Relaxed structures: Gd2AuSn4

A uniaxial stress strained Gd2AuSn4 along [100]. Positive strain is tensile. The atoms and the rest of the lattice relaxed, so that the only stress is the imposed one.

Gd2AuSn4 (P-4m2), -2.4% uniaxial strain along [100], spin-polarized, relaxed in PBEsol (VASP):
{"group": "Pmm2", "cell": {"a": 4.349, "b": 4.52, "c": 9.024}, "sites": [["Au", "1d", 0.5, 0.5, 0.9992], ["Gd", "1b", 0, 0.5, 0.7747], ["Gd", "1c", 0.5, 0, 0.2192], ["Sn", "1a", 0, 0, 0.5026], ["Sn", "1b", 0, 0.5, 0.1901], ["Sn", "1c", 0.5, 0, 0.8183], ["Sn", "1d", 0.5, 0.5, 0.496]]}

Gd2AuSn4 (P-4m2), -1.2% uniaxial strain along [100], spin-polarized, relaxed in PBEsol (VASP):
{"group": "Pmm2", "cell": {"a": 4.403, "b": 4.487, "c": 9.006}, "sites": [["Au", "1d", 0.5, 0.5, 0.9996], ["Gd", "1b", 0, 0.5, 0.7767], ["Gd", "1c", 0.5, 0, 0.2203], ["Sn", "1a", 0, 0, 0.5013], ["Sn", "1b", 0, 0.5, 0.1877], ["Sn", "1c", 0.5, 0, 0.8164], ["Sn", "1d", 0.5, 0.5, 0.4981]]}

Gd2AuSn4 (P-4m2), +1.2% uniaxial strain along [100], spin-polarized, relaxed in PBEsol (VASP):
{"group": "Pmm2", "cell": {"a": 4.426, "b": 4.51, "c": 8.967}, "sites": [["Au", "1d", 0.5, 0.5, 0.9996], ["Gd", "1b", 0, 0.5, 0.7776], ["Gd", "1c", 0.5, 0, 0.2195], ["Sn", "1a", 0, 0, 0.5012], ["Sn", "1b", 0, 0.5, 0.1877], ["Sn", "1c", 0.5, 0, 0.8162], ["Sn", "1d", 0.5, 0.5, 0.4982]]}

Gd2AuSn4 (P-4m2), +2.4% uniaxial strain along [100], spin-polarized, relaxed in PBEsol (VASP):
{"group": "Pmm2", "cell": {"a": 4.397, "b": 4.563, "c": 8.945}, "sites": [["Au", "1d", 0.5, 0.5, 0.9992], ["Gd", "1b", 0, 0.5, 0.7767], ["Gd", "1c", 0.5, 0, 0.2175], ["Sn", "1a", 0, 0, 0.5024], ["Sn", "1b", 0, 0.5, 0.19], ["Sn", "1c", 0.5, 0, 0.8178], ["Sn", "1d", 0.5, 0.5, 0.4964]]}

Gd2AuSn4 (P-4m2), +2.4% uniaxial strain along [100], other dimensions held, spin-polarized, relaxed in PBEsol (VASP):
{"group": "Pmm2", "cell": {"a": 4.456, "b": 4.563, "c": 8.988}, "sites": [["Au", "1d", 0.5, 0.5, 0.9995], ["Gd", "1b", 0, 0.5, 0.7785], ["Gd", "1c", 0.5, 0, 0.2179], ["Sn", "1a", 0, 0, 0.5015], ["Sn", "1b", 0, 0.5, 0.1875], ["Sn", "1c", 0.5, 0, 0.8173], ["Sn", "1d", 0.5, 0.5, 0.4978]]}
